Relaxed structures: SrCaMo2O8

One point defect at a time was put into SrCaMo2O8: O vacancy (site 2 of 2); Mo vacancy (site 2 of 2); Sr interstitial. The perfect cell has 36 atoms. Its lattice was held, and the atoms relaxed.

SrCaMo2O8 (I-4m2), relaxed in r2SCAN:
{"group": "I-4m2", "cell": {"a": 7.53, "c": 6.708}, "sites": [["Ca", "2c", 0, 0.5, 0.25], ["Mo", "2b", 0, 0, 0.5], ["Mo", "2d", 0, 0.5, 0.75], ["O", "8i", 0, 0.187, 0.3402], ["O", "8i", 0, 0.3184, 0.916], ["Sr", "2a", 0, 0, 0]]}

SrCaMo2O8 (I-4m2), relaxed in PBEsol:
{"group": "I-4m2", "cell": {"a": 7.51, "c": 6.658}, "sites": [["Ca", "2c", 0, 0.5, 0.25], ["Mo", "2b", 0, 0, 0.5], ["Mo", "2d", 0, 0.5, 0.75], ["O", "8i", 0, 0.1876, 0.3389], ["O", "8i", 0, 0.3177, 0.9173], ["Sr", "2a", 0, 0, 0]]}

A neutral O vacancy (site 2 of 2) in SrCaMo2O8 (I-4m2), 36-atom cell, relaxed in r2SCAN:
35
Lattice="0 7.5296 0 7.5296 0 0 3.7648 3.7648 -10.0615" pbc="T T T"
Sr 3.765 11.183 -10.023
O 3.765 8.687 -9.721
O 7.53 6.099 -9.008
O 7.53 8.924 -9.025
Ca 7.53 3.757 -8.399
Mo 3.765 7.612 -8.301
O 5.169 3.718 -7.783
O 9.89 3.718 -7.783
O 5.16 7.466 -7.248
O 9.899 7.466 -7.248
Mo 3.765 3.738 -6.699
Sr 7.53 7.572 -6.71
O 7.53 2.445 -6.189
O 7.53 5.181 -6.161
O 3.765 2.356 -5.593
O 3.765 5.145 -5.627
Mo 7.53 3.805 -5.067
Ca 3.765 7.517 -5.025
O 6.123 7.639 -4.394
O 8.936 7.639 -4.394
O 6.167 3.798 -3.946
O 8.893 3.798 -3.946
Sr 3.765 3.748 -3.358
Mo 7.53 7.627 -3.322
O 3.765 1.355 -2.771
O 3.765 6.155 -2.791
O 7.53 6.182 -2.303
O 7.53 1.457 -2.178
Ca 7.53 3.852 -1.786
Mo 3.765 7.515 -1.668
O 2.362 3.723 -1.105
O 5.167 3.723 -1.105
O 2.39 7.518 -0.558
O 5.14 7.518 -0.558
Mo 3.765 3.736 -0.024

A neutral O vacancy (site 2 of 2) in SrCaMo2O8 (I-4m2), 36-atom cell, relaxed in PBEsol:
35
Lattice="0 7.5097 0 7.5097 0 0 3.7549 3.7549 -9.9868" pbc="T T T"
Sr 3.755 11.157 -9.947
O 3.755 8.668 -9.649
O 7.51 6.079 -8.934
O 7.51 8.905 -8.947
Ca 7.51 3.749 -8.338
Mo 3.755 7.589 -8.239
O 5.161 3.712 -7.735
O 9.858 3.712 -7.735
O 5.152 7.434 -7.194
O 9.868 7.434 -7.194
Mo 3.755 3.729 -6.652
Sr 7.51 7.551 -6.66
O 7.51 2.432 -6.15
O 7.51 5.172 -6.125
O 3.755 5.136 -5.577
O 3.755 2.348 -5.543
Mo 7.51 3.795 -5.03
Ca 3.755 7.497 -4.98
O 6.103 7.616 -4.37
O 8.917 7.616 -4.37
O 6.146 3.789 -3.908
O 8.874 3.789 -3.908
Sr 3.755 3.742 -3.334
Mo 7.51 7.605 -3.297
O 3.755 1.36 -2.758
O 3.755 6.138 -2.783
O 7.51 6.16 -2.277
O 7.51 1.455 -2.151
Ca 7.51 3.837 -1.773
Mo 3.755 7.497 -1.656
O 2.352 3.717 -1.105
O 5.158 3.717 -1.105
O 2.378 7.498 -0.547
O 5.131 7.498 -0.547
Mo 3.755 3.728 -0.023

A neutral O vacancy (site 2 of 2) in SrCaMo2O8 (I-4m2), 36-atom cell, relaxed in HSE06:
35
Lattice="0 7.5469 0 7.5469 0 0 3.7734 3.7734 -10.0854" pbc="T T T"
Sr 3.774 11.149 -10.055
O 3.774 8.672 -9.755
O 7.547 8.926 -9.062
O 7.547 6.12 -9.038
Ca 7.547 3.765 -8.422
Mo 3.774 7.659 -8.296
O 5.166 3.747 -7.802
O 9.928 3.747 -7.802
O 5.168 7.503 -7.26
O 9.925 7.503 -7.26
Mo 3.774 3.767 -6.722
Sr 7.547 7.595 -6.723
O 7.547 2.47 -6.202
O 7.547 5.197 -6.14
O 3.774 5.16 -5.654
O 3.774 2.396 -5.623
Mo 7.547 3.814 -5.076
Ca 3.774 7.552 -5.035
O 6.151 7.662 -4.387
O 8.943 7.662 -4.387
O 6.19 3.795 -3.967
O 8.904 3.795 -3.967
Sr 3.774 3.755 -3.369
Mo 7.547 7.639 -3.325
O 3.774 1.345 -2.768
O 3.774 6.172 -2.779
O 7.547 6.195 -2.325
O 7.547 1.434 -2.18
Ca 7.547 3.85 -1.79
Mo 3.774 7.53 -1.673
O 2.383 3.721 -1.1
O 5.164 3.721 -1.1
O 2.403 7.531 -0.575
O 5.144 7.531 -0.575
Mo 3.774 3.737 -0.026

A neutral Mo vacancy (site 2 of 2) in SrCaMo2O8 (I-4m2), 36-atom cell, spin-polarized, relaxed in r2SCAN:
{"group": "I-4m2", "cell": {"a": 7.53, "c": 20.123}, "sites": [["Ca", "2c", 0, 0.5, 0.25], ["Ca", "4f", 0, 0.5, 0.5925], ["Mo", "2a", 0, 0, 0], ["Mo", "4e", 0, 0, 0.3331], ["Mo", "4f", 0, 0.5, 0.0832], ["O", "8i", 0, 0.1854, 0.9454], ["O", "8i", 0, 0.1862, 0.6132], ["O", "8i", 0, 0.1865, 0.2794], ["O", "8i", 0, 0.317, 0.1386], ["O", "8i", 0, 0.3176, 0.4713], ["O", "8i", 0, 0.3605, 0.7873], ["Sr", "2b", 0, 0, 0.5], ["Sr", "4e", 0, 0, 0.1698]]}

A neutral Mo vacancy (site 2 of 2) in SrCaMo2O8 (I-4m2), 36-atom cell, spin-polarized, relaxed in PBEsol:
{"group": "I-4m2", "cell": {"a": 7.51, "c": 19.974}, "sites": [["Ca", "2c", 0, 0.5, 0.25], ["Ca", "4f", 0, 0.5, 0.5929], ["Mo", "2a", 0, 0, 0], ["Mo", "4e", 0, 0, 0.3331], ["Mo", "4f", 0, 0.5, 0.0833], ["O", "8i", 0, 0.1859, 0.9449], ["O", "8i", 0, 0.1869, 0.6129], ["O", "8i", 0, 0.1869, 0.2789], ["O", "8i", 0, 0.3163, 0.1391], ["O", "8i", 0, 0.3168, 0.4715], ["O", "8i", 0, 0.3614, 0.7874], ["Sr", "2b", 0, 0, 0.5], ["Sr", "4e", 0, 0, 0.1697]]}

A neutral Mo vacancy (site 2 of 2) in SrCaMo2O8 (I-4m2), 36-atom cell, spin-polarized, relaxed in HSE06:
{"group": "I-4m2", "cell": {"a": 7.547, "c": 20.171}, "sites": [["Ca", "2c", 0, 0.5, 0.25], ["Ca", "4f", 0, 0.5, 0.5943], ["Mo", "2a", 0, 0, 0], ["Mo", "4e", 0, 0, 0.3328], ["Mo", "4f", 0, 0.5, 0.0836], ["O", "8i", 0, 0.1835, 0.9458], ["O", "8i", 0, 0.1844, 0.2795], ["O", "8i", 0, 0.1846, 0.614], ["O", "8i", 0, 0.3181, 0.1383], ["O", "8i", 0, 0.3182, 0.4698], ["O", "8i", 0, 0.3624, 0.7858], ["Sr", "2b", 0, 0, 0.5], ["Sr", "4e", 0, 0, 0.1695]]}

A neutral Sr interstitial in SrCaMo2O8 (I-4m2), 36-atom cell, spin-polarized, relaxed in r2SCAN:
37
Lattice="0 7.5296 0 7.5296 0 0 3.7648 3.7648 -10.0615" pbc="T T T"
Sr 3.9 11.248 -9.996
O 4.007 6.14 -9.759
O 3.466 8.785 -9.241
O 7.833 9.373 -9.213
O 7.368 6.643 -8.978
Sr 7.606 4.3 -8.582
Mo 3.741 7.192 -8.338
O 10.127 4.11 -7.897
O 5.369 3.846 -7.727
Ca 9.542 9.538 -7.556
O 9.811 7.377 -7.2
O 4.975 6.929 -7.041
Mo 3.983 4.046 -6.587
Sr 7.279 7.401 -6.549
O 7.664 5.079 -6.154
O 7.693 9.822 -6.208
O 3.459 2.389 -5.856
O 3.431 5.23 -5.355
Mo 7.328 3.685 -5.148
Ca 3.628 7.522 -5.084
O 5.645 3.701 -4.663
O 8.82 7.446 -4.376
O 6.027 7.494 -4.328
O 8.367 3.726 -3.724
Sr 3.395 3.74 -3.427
Mo 7.449 7.496 -3.263
O 3.683 1.336 -3.05
O 3.864 6.097 -2.616
O 7.512 1.426 -2.296
O 7.457 6.119 -2.134
Mo 3.838 7.638 -1.786
Ca 7.473 3.789 -1.495
O 5.069 3.747 -1.251
O 2.293 4.176 -1.084
O 5.24 0.351 -0.739
O 2.48 7.746 -0.661
Mo 3.771 4.146 -0.127

A neutral Sr interstitial in SrCaMo2O8 (I-4m2), 36-atom cell, spin-polarized, relaxed in PBEsol:
37
Lattice="0 7.5097 0 7.5097 0 0 3.7549 3.7549 -9.9868" pbc="T T T"
Sr 3.88 11.235 -9.917
O 3.987 6.133 -9.644
O 3.474 8.798 -9.157
O 7.815 9.373 -9.183
O 7.394 6.63 -8.882
Sr 7.579 4.287 -8.54
Mo 3.786 7.224 -8.248
O 10.086 4.065 -7.838
O 5.339 3.877 -7.682
Ca 9.478 9.494 -7.517
O 9.825 7.353 -7.129
O 5.036 7.111 -6.969
Mo 3.954 4.003 -6.543
Sr 7.338 7.322 -6.451
O 7.647 9.736 -6.178
O 7.639 5.013 -6.141
O 3.399 2.376 -5.808
O 3.454 5.246 -5.36
Mo 7.252 3.625 -5.131
Ca 3.646 7.531 -5.03
O 5.543 3.637 -4.704
O 8.826 7.407 -4.32
O 6.03 7.451 -4.272
O 8.285 3.684 -3.694
Sr 3.342 3.753 -3.411
Mo 7.451 7.461 -3.205
O 3.681 1.366 -3.034
O 3.821 6.097 -2.645
O 7.509 1.409 -2.229
O 7.46 6.084 -2.077
Mo 3.818 7.627 -1.785
Ca 7.452 3.767 -1.474
O 5.064 3.755 -1.276
O 2.279 4.123 -1.084
O 5.225 0.342 -0.737
O 2.462 7.745 -0.655
Mo 3.769 4.13 -0.134
